Relaxed structures: YAl3B4O12

Hydrostatic pressure was applied to YAl3B4O12. The atoms and the lattice relaxed at each pressure.

YAl3B4O12 (R32), relaxed in HSE06 (VASP):
{"group": "R32", "cell": {"a": 9.275, "c": 7.228}, "sites": [["Al", "9d", 0, 0.4442, 0], ["B", "3b", 0, 0, 0.5], ["B", "9e", 0, 0.557, 0.5], ["O", "9e", 0, 0.1488, 0.5], ["O", "9e", 0, 0.4086, 0.5], ["O", "18f", 0.0331, 0.8162, 0.1876], ["Y", "3a", 0, 0, 0]]}

YAl3B4O12 (R32), relaxed in PBEsol (Quantum ESPRESSO):
{"group": "R32", "cell": {"a": 9.309, "c": 7.216}, "sites": [["Al", "9d", 0, 0.4446, 0], ["B", "3b", 0, 0, 0.5], ["B", "9e", 0, 0.5565, 0.5], ["O", "9e", 0, 0.1488, 0.5], ["O", "9e", 0, 0.4081, 0.5], ["O", "18f", 0.0328, 0.8167, 0.1873], ["Y", "3a", 0, 0, 0]]}

YAl3B4O12 (R32), at 4 GPa, relaxed in HSE06 (VASP):
{"group": "R32", "cell": {"a": 9.234, "c": 7.15}, "sites": [["Al", "9d", 0, 0.4439, 0], ["B", "3b", 0, 0, 0.5], ["B", "9e", 0, 0.5573, 0.5], ["O", "9e", 0, 0.1489, 0.5], ["O", "9e", 0, 0.4088, 0.5], ["O", "18f", 0.0337, 0.8165, 0.1874], ["Y", "3a", 0, 0, 0]]}

YAl3B4O12 (R32), at 4 GPa, relaxed in PBEsol (Quantum ESPRESSO):
{"group": "R32", "cell": {"a": 9.267, "c": 7.133}, "sites": [["Al", "9d", 0, 0.4443, 0], ["B", "3b", 0, 0, 0.5], ["B", "9e", 0, 0.5569, 0.5], ["O", "9e", 0, 0.149, 0.5], ["O", "9e", 0, 0.4083, 0.5], ["O", "18f", 0.0334, 0.817, 0.1871], ["Y", "3a", 0, 0, 0]]}

YAl3B4O12 (R32), at 4 GPa, relaxed in r2SCAN (VASP):
{"group": "R32", "cell": {"a": 9.248, "c": 7.136}, "sites": [["Al", "9d", 0, 0.4436, 0], ["B", "3b", 0, 0, 0.5], ["B", "9e", 0, 0.5575, 0.5], ["O", "9e", 0, 0.1491, 0.5], ["O", "9e", 0, 0.4089, 0.5], ["O", "18f", 0.034, 0.8165, 0.1879], ["Y", "3a", 0, 0, 0]]}

YAl3B4O12 (R32), at 8 GPa, relaxed in HSE06 (VASP):
{"group": "R32", "cell": {"a": 9.198, "c": 7.077}, "sites": [["Al", "9d", 0, 0.4436, 0], ["B", "3b", 0, 0, 0.5], ["B", "9e", 0, 0.5576, 0.5], ["O", "9e", 0, 0.149, 0.5], ["O", "9e", 0, 0.409, 0.5], ["O", "18f", 0.0342, 0.8168, 0.1872], ["Y", "3a", 0, 0, 0]]}

YAl3B4O12 (R32), at 8 GPa, relaxed in PBEsol (Quantum ESPRESSO):
{"group": "R32", "cell": {"a": 9.229, "c": 7.057}, "sites": [["Al", "9d", 0, 0.4441, 0], ["B", "3b", 0, 0, 0.5], ["B", "9e", 0, 0.5572, 0.5], ["O", "9e", 0, 0.1491, 0.5], ["O", "9e", 0, 0.4085, 0.5], ["O", "18f", 0.0339, 0.8172, 0.1869], ["Y", "3a", 0, 0, 0]]}

YAl3B4O12 (R32), at 8 GPa, relaxed in r2SCAN (VASP):
{"group": "R32", "cell": {"a": 9.211, "c": 7.065}, "sites": [["Al", "9d", 0, 0.4433, 0], ["B", "3b", 0, 0, 0.5], ["B", "9e", 0, 0.5578, 0.5], ["O", "9e", 0, 0.1492, 0.5], ["O", "9e", 0, 0.4091, 0.5], ["O", "18f", 0.0345, 0.8167, 0.1877], ["Y", "3a", 0, 0, 0]]}

YAl3B4O12 (R32), at 12 GPa, relaxed in HSE06 (VASP):
{"group": "R32", "cell": {"a": 9.163, "c": 7.009}, "sites": [["Al", "9d", 0, 0.4434, 0], ["B", "3b", 0, 0, 0.5], ["B", "9e", 0, 0.5579, 0.5], ["O", "9e", 0, 0.1491, 0.5], ["O", "9e", 0, 0.4092, 0.5], ["O", "18f", 0.0347, 0.817, 0.1871], ["Y", "3a", 0, 0, 0]]}

YAl3B4O12 (R32), at 12 GPa, relaxed in PBEsol (Quantum ESPRESSO):
{"group": "R32", "cell": {"a": 9.195, "c": 6.986}, "sites": [["Al", "9d", 0, 0.4439, 0], ["B", "3b", 0, 0, 0.5], ["B", "9e", 0, 0.5575, 0.5], ["O", "9e", 0, 0.1492, 0.5], ["O", "9e", 0, 0.4087, 0.5], ["O", "18f", 0.0344, 0.8174, 0.1867], ["Y", "3a", 0, 0, 0]]}

YAl3B4O12 (R32), at 12 GPa, relaxed in r2SCAN (VASP):
{"group": "R32", "cell": {"a": 9.177, "c": 6.998}, "sites": [["Al", "9d", 0, 0.4431, 0], ["B", "3b", 0, 0, 0.5], ["B", "9e", 0, 0.5581, 0.5], ["O", "9e", 0, 0.1493, 0.5], ["O", "9e", 0, 0.4092, 0.5], ["O", "18f", 0.035, 0.8169, 0.1875], ["Y", "3a", 0, 0, 0]]}

YAl3B4O12 (R32), at 16 GPa, relaxed in HSE06 (VASP):
{"group": "R32", "cell": {"a": 9.132, "c": 6.945}, "sites": [["Al", "9d", 0, 0.4432, 0], ["B", "3b", 0, 0, 0.5], ["B", "9e", 0, 0.5582, 0.5], ["O", "9e", 0, 0.1492, 0.5], ["O", "9e", 0, 0.4094, 0.5], ["O", "18f", 0.0351, 0.8172, 0.1869], ["Y", "3a", 0, 0, 0]]}

YAl3B4O12 (R32), at 16 GPa, relaxed in PBEsol (Quantum ESPRESSO):
{"group": "R32", "cell": {"a": 9.162, "c": 6.92}, "sites": [["Al", "9d", 0, 0.4437, 0], ["B", "3b", 0, 0, 0.5], ["B", "9e", 0, 0.5578, 0.5], ["O", "9e", 0, 0.1492, 0.5], ["O", "9e", 0, 0.4089, 0.5], ["O", "18f", 0.0348, 0.8176, 0.1865], ["Y", "3a", 0, 0, 0]]}

YAl3B4O12 (R32), at 16 GPa, relaxed in r2SCAN (VASP):
{"group": "R32", "cell": {"a": 9.145, "c": 6.936}, "sites": [["Al", "9d", 0, 0.4429, 0], ["B", "3b", 0, 0, 0.5], ["B", "9e", 0, 0.5584, 0.5], ["O", "9e", 0, 0.1494, 0.5], ["O", "9e", 0, 0.4094, 0.5], ["O", "18f", 0.0354, 0.8171, 0.1873], ["Y", "3a", 0, 0, 0]]}
